Ti2NiZn (P4/mmm)

This crystal was derived from Ti2PtZn (P4/mmm; itself made from CuZr by substitution) by replacing Pt by Ni.

How was it computed?
PBEsol: plane-wave DFT (Quantum ESPRESSO), gave the structure
MACE-MPA-0: machine-learned potential, relaxed for itself
PBE: plane-wave DFT (VASP), relaxed for itself

Computing times, on virtual CPUs of a shared server
Method | k-points | One run
PBEsol (Quantum ESPRESSO) | 12×12×6 | 2.2 min on 2 CPUs
PBE (VASP) | 12×12×6 | not given
MACE-MPA-0 | n/a | under 1 s on 1 CPU
One run is the wall time to compute the 4-atom cell from scratch, at fixed geometry with those k-points, plus any analysis of its bands, orbitals and charges, which differs between methods.

A machine-learned potential finds that this structure, once disturbed, distorts and gains at least 14 meV per atom. The density of states is a broadened average over interpolated bands, and can be 20% or more from the value at the Fermi level itself. The properties listed below are for a state with no moment on Ni. The Fermi velocity is from interpolated bands, which at times puts it 10 to 20% too low.

Where are the atoms?
The crystal is tetragonal (P4/mmm). Its primitive cell in extended XYZ format, in Å:
4
Lattice="3.0374 0 0 0 3.0374 0 0 0 6.0643" pbc="T T T"
Ti 1.519 1.519 1.601
Ti 1.519 1.519 4.463
Zn 0 0 0
Ni 0 0 3.032

What does the calculation predict?
Property | PBEsol | MACE-MPA-0 | PBE
Formation energy (eV/atom) | −0.267 | −0.251 | −0.252
Volume per atom (Å³) | 13.99 | 14.56 | 14.60
Bulk modulus (GPa) | n/a | 125 | n/a
Density of states at E_F (states/eV per atom) | 1.22 | n/a | 1.30
Mean Fermi velocity (10⁵ m/s) | 2.1 | n/a | 1.9

It has no band gap in PBEsol, and the states at the Fermi level are mainly Ti d and Ni d.

What is known of its stability?
At 0 K, MACE-MPA-0 finds it unstable, with imaginary vibration in a supercell of 16 atoms (down to 94i cm⁻¹).